Relaxed structures: Tl2PbZrSe4

In Tl2PbZrSe4, one Zr atom in 4 was replaced by Sc or Hf. All runs used one cell of 32 atoms, in which the atoms and the lattice relaxed.

Tl2PbZrSe4 (C2/c), relaxed in r2SCAN (VASP):
{"group": "C2/c", "cell": {"a": 16.036, "b": 8.551, "c": 7.101, "beta": 108.88}, "sites": [["Pb", "4e", 0, 0.1242, 0.25], ["Se", "8f", 0.0989, 0.3961, 0.5027], ["Se", "8f", 0.1079, 0.1557, 0.9666], ["Tl", "8f", 0.2491, 0.1272, 0.7332], ["Zr", "4e", 0, 0.3752, 0.75]]}

Tl2PbZrSe4 (C2/c), relaxed in PBEsol (VASP):
{"group": "C2/c", "cell": {"a": 15.726, "b": 8.428, "c": 6.998, "beta": 108.97}, "sites": [["Pb", "4e", 0, 0.1234, 0.25], ["Se", "8f", 0.1015, 0.3955, 0.5038], ["Se", "8f", 0.1096, 0.1548, 0.9683], ["Tl", "8f", 0.248, 0.1266, 0.7315], ["Zr", "4e", 0, 0.3771, 0.75]]}

Sc substituting for Zr in Tl2PbZrSe4 (C2/c), 1 in 4, relaxed in r2SCAN (VASP):
32
Lattice="0 -8.5479 0 7.9187 4.2739 -0.0311 -4.6037 0 13.5159" pbc="T T T"
Se 6.125 -2.986 0.177
Tl 3.392 1.082 1.596
Sc -0.575 -5.324 1.689
Pb -0.575 -1.058 1.689
Tl 3.376 -3.192 1.752
Se 0.643 -7.26 3.171
Se 0.42 -3.389 3.415
Se 5.187 -0.878 3.358
Se 4.976 2.958 3.584
Tl 2.233 -1.083 4.926
Pb -1.699 -7.468 5.042
Zr 6.194 1.061 5.024
Tl 2.188 -5.377 5.133
Se -0.514 -1.324 6.536
Se 4.049 0.882 6.721
Se -0.729 -5.155 6.776
Se 3.819 -2.947 6.967
Tl 1.098 1.095 8.328
Zr -2.877 -5.351 8.447
Pb -2.877 -1.047 8.447
Tl 1.066 -3.179 8.536
Se -1.655 -7.221 9.897
Se -1.885 -3.392 10.143
Se 2.893 -0.881 10.088
Se 2.678 2.95 10.328
Tl -0.024 -1.103 11.731
Zr -4.03 -3.213 11.84
Pb 3.863 -3.194 11.822
Tl -0.069 -5.357 11.937
Se -2.812 -1.315 13.28
Se 1.744 0.885 13.449
Se -3.023 -5.152 13.506

Sc substituting for Zr in Tl2PbZrSe4 (C2/c), 1 in 4, relaxed in PBEsol (VASP):
32
Lattice="0 -8.4223 0 7.7707 4.2112 -0.0418 -4.5367 0 13.3278" pbc="T T T"
Se 1.584 -5.08 -0.003
Se 5.988 -2.947 0.162
Tl 3.319 1.064 1.551
Sc -0.567 -5.243 1.666
Tl 3.318 -3.147 1.739
Pb -0.567 -1.049 1.666
Se 0.649 -7.158 3.128
Se 5.053 -0.869 3.293
Se 0.439 -3.338 3.371
Se 4.857 2.924 3.516
Tl 2.176 -1.061 4.84
Zr 6.069 1.035 4.949
Pb -1.678 -7.362 4.975
Tl 2.156 -5.291 5.069
Se -0.491 -1.294 6.454
Se 3.925 0.875 6.612
Se -0.688 -5.085 6.688
Se 3.721 -2.911 6.843
Tl 1.051 1.071 8.198
Zr -2.835 -5.256 8.33
Pb -2.835 -1.028 8.33
Tl 1.049 -3.14 8.42
Se -1.621 -7.122 9.775
Se 2.788 -0.874 9.93
Se -1.825 -3.336 10.006
Se 2.591 2.917 10.164
Tl -0.056 -1.08 11.549
Pb 3.777 -3.151 11.643
Zr -3.97 -3.177 11.669
Tl -0.076 -5.272 11.777
Se -2.758 -1.287 13.102
Se 1.661 0.874 13.247

Hf substituting for Zr in Tl2PbZrSe4 (C2/c), 1 in 4, relaxed in r2SCAN (VASP):
32
Lattice="0 -8.5502 0 8.0226 4.2751 0.0046 -4.6031 0 13.4066" pbc="T T T"
Se 1.561 -5.166 0.037
Se 6.449 0.872 0.005
Se 6.227 -2.921 0.239
Tl 3.459 1.087 1.565
Hf -0.575 -5.332 1.676
Pb -0.575 -1.055 1.676
Tl 3.413 -3.188 1.791
Se 0.645 -7.196 3.117
Se 5.311 -0.891 3.319
Se 0.423 -3.404 3.351
Se 5.063 2.944 3.578
Tl 2.316 -1.092 4.908
Pb -1.72 -7.486 5.021
Zr 6.297 1.066 5.029
Tl 2.258 -5.363 5.142
Se -0.486 -1.335 6.474
Se -0.72 -5.163 6.723
Se 4.14 0.885 6.683
Se 3.911 -2.944 6.929
Tl 1.156 1.088 8.267
Zr -2.877 -5.345 8.379
Pb -2.877 -1.064 8.379
Tl 1.113 -3.187 8.496
Se -1.642 -7.219 9.834
Se 2.989 -0.888 10.04
Se -1.871 -3.39 10.079
Se 2.755 2.94 10.289
Tl 0.011 -1.088 11.621
Zr -4.028 -3.209 11.734
Pb 3.989 -3.21 11.742
Tl -0.047 -5.368 11.855
Se -2.794 -1.331 13.185

Hf substituting for Zr in Tl2PbZrSe4 (C2/c), 1 in 4, relaxed in PBEsol (VASP):
32
Lattice="0 -8.4289 0 7.8699 4.2144 -0.008 -4.5365 0 13.2191" pbc="T T T"
Se 1.57 -5.097 0.038
Se 6.083 -2.892 0.213
Tl 3.378 1.067 1.525
Hf -0.567 -5.246 1.652
Pb -0.567 -1.037 1.652
Tl 3.357 -3.148 1.772
Se 0.653 -7.106 3.084
Se 0.446 -3.349 3.313
Se 5.166 -0.883 3.259
Se 4.938 2.911 3.509
Tl 2.248 -1.072 4.821
Zr 6.167 1.037 4.95
Pb -1.696 -7.387 4.954
Tl 2.223 -5.281 5.076
Se -0.465 -1.307 6.393
Se -0.68 -5.094 6.635
Se 4.011 0.878 6.574
Se 3.804 -2.909 6.81
Tl 1.106 1.067 8.134
Zr -2.835 -5.252 8.262
Pb -2.835 -1.041 8.262
Tl 1.093 -3.147 8.381
Se -1.605 -7.123 9.705
Se -1.812 -3.336 9.941
Se 2.879 -0.879 9.881
Se 2.664 2.907 10.122
Tl -0.023 -1.067 11.439
Zr -3.967 -3.178 11.566
Pb 3.896 -3.172 11.562
Tl -0.048 -5.286 11.695
Se -2.739 -1.304 13.007
Se 1.754 0.865 13.203
